Relaxed structures: Ni3Fe

Biaxial strain was applied to Ni3Fe in the (001) plane. Positive strain is tensile. The atoms and the rest of the lattice relaxed, so that the only stress is the imposed one.

Ni3Fe (Pm-3m), -1.2% biaxial strain in the (001) plane, spin-polarized, relaxed in PBEsol (VASP):
{"group": "P4/mmm", "cell": {"a": 3.445, "c": 3.533}, "sites": [["Fe", "1a", 0, 0, 0], ["Ni", "1c", 0.5, 0.5, 0], ["Ni", "2e", 0, 0.5, 0.5]]}

Ni3Fe (Pm-3m), +1.2% biaxial strain in the (001) plane, spin-polarized, relaxed in PBEsol (VASP):
{"group": "P4/mmm", "cell": {"a": 3.528, "c": 3.439}, "sites": [["Fe", "1a", 0, 0, 0], ["Ni", "1c", 0.5, 0.5, 0], ["Ni", "2e", 0, 0.5, 0.5]]}

Ni3Fe (Pm-3m), +2.4% biaxial strain in the (001) plane, spin-polarized, relaxed in PBEsol (VASP):
{"group": "P4/mmm", "cell": {"a": 3.57, "c": 3.389}, "sites": [["Fe", "1a", 0, 0, 0], ["Ni", "1c", 0.5, 0.5, 0], ["Ni", "2e", 0, 0.5, 0.5]]}

Ni3Fe (Pm-3m), +2.4% biaxial strain in the (001) plane, other dimensions held, spin-polarized, relaxed in PBEsol (VASP):
{"group": "P4/mmm", "cell": {"a": 3.57, "c": 3.487}, "sites": [["Fe", "1a", 0, 0, 0], ["Ni", "1c", 0.5, 0.5, 0], ["Ni", "2e", 0, 0.5, 0.5]]}
